Trigonal Ga3SbAs4 from first principles

Ga3SbAs4 was modelled from Ga3AlAs4 (P3m1; itself made from GaAs by substitution) by replacing Al by Sb.

The geometry is from r2SCAN (VASP, 520 eV cutoff) under symmetry constraints. Values from PBEsol (VASP) and the machine-learned potential MACE-MPA-0 follow a separate relaxation.

Computing times, on virtual CPUs of a shared Intel Xeon server
Method | k-points | One run
r2SCAN (VASP) | 10×10×3 | not given
r2SCAN (GPAW) | 10×10×3 | 14 min on 8 CPUs
PBEsol (VASP) | 10×10×3 | not given
SCAN (VASP) | 10×10×3 | not given
HSE06 (VASP) | 6×6×2 | not given
MACE-MPA-0 | n/a | under 1 s on 1 CPU
One run is the wall time to compute the 8-atom cell from scratch, at fixed geometry with those k-points, plus any analysis of its bands, orbitals and charges, which differs between methods.

A machine-learned potential finds that this structure, once disturbed, distorts and gains at least 37 meV per atom. The density of states is a broadened average over interpolated bands, and can be 20% or more from the value at the Fermi level itself.

Property | Method and value
Formation energy (eV/atom) | r2SCAN gives −0.190, PBEsol gives −0.084, MACE-MPA-0 gives −0.173
Volume per atom (Å³) | r2SCAN gives 25.44, PBEsol gives 25.10, MACE-MPA-0 gives 26.05
Density of states at E_F (states/eV per atom) | r2SCAN gives 0.27, PBEsol gives 0.34

It has no band gap in r2SCAN.

At 0 K, MACE-MPA-0 finds it unstable against strain.

The crystal is trigonal (P3m1). Its primitive cell in POSCAR format:
Ga3SbAs4
1.0
2.0014 -3.4666 0
-4.0028 0 0
0 0 -14.6679
Sb Ga As
1 3 4
Direct
0.3333 0.6667 0.5016
0.6667 0.3333 0.7728
0.3333 0.6667 0.9979
0.6667 0.3333 0.2235
0.3333 0.6667 0.8257
0.6667 0.3333 0.6
0.3333 0.6667 0.2791
0.6667 0.3333 0.0514